Computed properties of Ga2BiSbSe4Te2 (Cm)

This crystal was built from InSbSe2Te (Cm; itself made from In2Se3 by substitution) by replacing 50% of the Sb by Bi in an ordered pattern, then replacing In by Ga.

Our DFT code relaxed the cell in r2SCAN+D3(BJ), with our DFT code's soft PAW datasets, plane waves to 500 eV, Gaussian smearing of 0.1 eV. A copy was also relaxed with rVV10 (our DFT code) and the hybrid HSE06+D3(BJ) (our DFT code).

Computing times, on virtual CPUs of a shared AMD EPYC server
Method | k-points | One run
r2SCAN+D3(BJ) (our DFT code) | 7×4×7 | 3.6 min on 1 CPU
rVV10 (our DFT code) | 7×4×7 | 3 min on 1 CPU
r2SCAN (VASP) | 7×4×7 | not given
r2SCAN-L (VASP) | 7×4×7 | not given
HSE06+D3(BJ) (our DFT code) | 7×4×7 | 2.1 min on 8 CPUs
One run is the wall time to compute the 10-atom cell from scratch, at fixed geometry with those k-points, plus any analysis of its bands, orbitals and charges, which differs between methods.

HSE06+D3(BJ) (our DFT code): In tests on layered crystals, this functional made a layer's own lattice about 1% too small, and put the layers about 3% too close. HSE06+D3(BJ) tends to make a metal's bands too wide and its moments too large, so a GGA is often nearer to measurement. The density of states is a broadened average over interpolated bands, and can be 20% or more from the value at the Fermi level itself.

The crystal is monoclinic (Cm). Its primitive cell in POSCAR format:
Ga2BiSbSe4Te2
1.0
-3.3327 1.9241 -0.005
3.5418 6.1341 -0.2021
3.5906 2.3451 -10.0239
Se Ga Bi Sb Te
4 2 1 1 2
Direct
0.9876 0.0603 0.9751
0.4882 0.5489 0.9764
0.841 0.4853 0.682
0.3422 0.9821 0.6844
0.3993 0.2314 0.7986
0.9016 0.7277 0.8032
0.5851 0.7532 0.1703
0.0915 0.251 0.183
0.1822 0.4761 0.3644
0.6813 0.9839 0.3627

Method | Formation energy (eV/atom) | Volume per atom (Å³) | Density of states at E_F (states/eV per atom) | Highest phonon at Γ (cm⁻¹)
r2SCAN+D3(BJ) | −0.345 | 27.03 | 0.03 | 216
rVV10 | −0.269 | 28.41 | 0.09 | 193
HSE06+D3(BJ) | −0.354 | 25.37 | n/a | n/a

It has no band gap in r2SCAN+D3(BJ).

At 0 K, r2SCAN+D3(BJ) finds no imaginary vibration at the zone centre, though rVV10 finds a vibration that is very soft or unstable.